Relaxed structures: SnS2

Sheets with different numbers of (0001) layers were taken from layered SnS2, stacked as in the bulk. Each sheet stands free in vacuum, and its atoms and in-plane lattice relaxed.

A sheet of SnS2 (P-3m1), 3 layers, relaxed in PBE+D3(BJ) (Quantum ESPRESSO):
9
Lattice="3.6709 0 0 -1.8355 3.1791 0 0 0 27.5681" pbc="T T F"
S 1.835 1.06 6.478
Sn 0 0 7.963
S 0 2.119 9.445
S 1.835 1.06 12.303
Sn 0 0 13.784
S 0 2.119 15.265
S 1.835 1.06 18.123
Sn 0 0 19.605
S 0 2.119 21.09
